Relaxed structures: Mg2Ga9Al

In Mg2Ga9Al, one Ga atom in 18 (site 1 of 4) was replaced by Si or Zn. All runs used one cell of 24 atoms, in which the atoms and the lattice relaxed.

Mg2Ga9Al (P4/mmm), relaxed in r2SCAN (VASP) (doubtful: the k-mesh, or the interpolation on it, may be too coarse):
{"group": "P4/mmm", "cell": {"a": 4.14, "c": 12.283}, "sites": [["Al", "1a", 0, 0, 0], ["Ga", "1c", 0.5, 0.5, 0], ["Ga", "2e", 0, 0.5, 0.5], ["Ga", "2h", 0.5, 0.5, 0.3341], ["Ga", "4i", 0, 0.5, 0.1652], ["Mg", "2g", 0, 0, 0.3347]]}

Mg2Ga9Al (P4/mmm), relaxed in PBEsol (GPAW) (doubtful: the k-mesh, or the interpolation on it, may be too coarse):
{"group": "P4/mmm", "cell": {"a": 4.165, "c": 12.29}, "sites": [["Al", "1a", 0, 0, 0], ["Ga", "1c", 0.5, 0.5, 0], ["Ga", "2e", 0, 0.5, 0.5], ["Ga", "2h", 0.5, 0.5, 0.3336], ["Ga", "4i", 0, 0.5, 0.1654], ["Mg", "2g", 0, 0, 0.3346]]}

Mg2Ga9Al (P4/mmm), relaxed in GAM (VASP) (doubtful: the k-mesh, or the interpolation on it, may be too coarse):
{"group": "P4/mmm", "cell": {"a": 4.109, "c": 12.488}, "sites": [["Al", "1a", 0, 0, 0], ["Ga", "1c", 0.5, 0.5, 0], ["Ga", "2e", 0, 0.5, 0.5], ["Ga", "2h", 0.5, 0.5, 0.3327], ["Ga", "4i", 0, 0.5, 0.1633], ["Mg", "2g", 0, 0, 0.3321]]}

Si substituting for Ga (site 1 of 4) in Mg2Ga9Al (P4/mmm), 1 in 18, relaxed in r2SCAN (VASP) (doubtful: the k-mesh, or the interpolation on it, may be too coarse):
{"group": "I4/mmm", "cell": {"a": 5.753, "c": 25.227}, "sites": [["Al", "4c", 0, 0.5, 0], ["Ga", "2b", 0, 0, 0.5], ["Ga", "4e", 0, 0, 0.168], ["Ga", "4e", 0, 0, 0.3325], ["Ga", "8f", 0.25, 0.25, 0.25], ["Ga", "16m", 0.2481, 0.2481, 0.0823], ["Mg", "8g", 0, 0.5, 0.1668], ["Si", "2a", 0, 0, 0]]}

Si substituting for Ga (site 1 of 4) in Mg2Ga9Al (P4/mmm), 1 in 18, relaxed in PBEsol (GPAW) (doubtful: the k-mesh, or the interpolation on it, may be too coarse):
{"group": "I4/mmm", "cell": {"a": 5.895, "c": 24.414}, "sites": [["Al", "4c", 0, 0.5, 0], ["Ga", "2b", 0, 0, 0.5], ["Ga", "4e", 0, 0, 0.1671], ["Ga", "4e", 0, 0, 0.3331], ["Ga", "8f", 0.25, 0.25, 0.25], ["Ga", "16m", 0.2484, 0.2484, 0.0819], ["Mg", "8g", 0, 0.5, 0.1666], ["Si", "2a", 0, 0, 0]]}

Si substituting for Ga (site 1 of 4) in Mg2Ga9Al (P4/mmm), 1 in 18, relaxed in GAM (VASP) (doubtful: it relaxed to a cell whose proportions differ from the given one's by over 8%):
{"group": "I4/mmm", "cell": {"a": 5.964, "c": 23.349}, "sites": [["Al", "4c", 0, 0.5, 0], ["Ga", "2b", 0, 0, 0.5], ["Ga", "4e", 0, 0, 0.164], ["Ga", "4e", 0, 0, 0.338], ["Ga", "8f", 0.25, 0.25, 0.25], ["Ga", "16m", 0.2433, 0.2433, 0.0766], ["Mg", "8g", 0, 0.5, 0.1628], ["Si", "2a", 0, 0, 0]]}

Zn substituting for Ga (site 1 of 4) in Mg2Ga9Al (P4/mmm), 1 in 18, relaxed in r2SCAN (VASP) (doubtful: the k-mesh, or the interpolation on it, may be too coarse):
{"group": "I4/mmm", "cell": {"a": 5.824, "c": 24.594}, "sites": [["Al", "4c", 0, 0.5, 0], ["Ga", "2b", 0, 0, 0.5], ["Ga", "4e", 0, 0, 0.1679], ["Ga", "4e", 0, 0, 0.3336], ["Ga", "8f", 0.25, 0.25, 0.25], ["Ga", "16m", 0.2471, 0.2471, 0.0809], ["Mg", "8g", 0, 0.5, 0.1664], ["Zn", "2a", 0, 0, 0]]}

Zn substituting for Ga (site 1 of 4) in Mg2Ga9Al (P4/mmm), 1 in 18, relaxed in PBEsol (GPAW) (doubtful: the k-mesh, or the interpolation on it, may be too coarse):
{"group": "I4/mmm", "cell": {"a": 5.851, "c": 24.663}, "sites": [["Al", "4c", 0, 0.5, 0], ["Ga", "2b", 0, 0, 0.5], ["Ga", "4e", 0, 0, 0.1676], ["Ga", "4e", 0, 0, 0.3339], ["Ga", "8f", 0.25, 0.25, 0.25], ["Ga", "16m", 0.2472, 0.2472, 0.0812], ["Mg", "8g", 0, 0.5, 0.1664], ["Zn", "2a", 0, 0, 0]]}

Zn substituting for Ga (site 1 of 4) in Mg2Ga9Al (P4/mmm), 1 in 18, relaxed in GAM (VASP) (doubtful: the k-mesh, or the interpolation on it, may be too coarse):
{"group": "I4/mmm", "cell": {"a": 5.819, "c": 24.862}, "sites": [["Al", "4c", 0, 0.5, 0], ["Ga", "2b", 0, 0, 0.5], ["Ga", "4e", 0, 0, 0.1658], ["Ga", "4e", 0, 0, 0.3346], ["Ga", "8f", 0.25, 0.25, 0.25], ["Ga", "16m", 0.249, 0.249, 0.0805], ["Mg", "8g", 0, 0.5, 0.1653], ["Zn", "2a", 0, 0, 0]]}
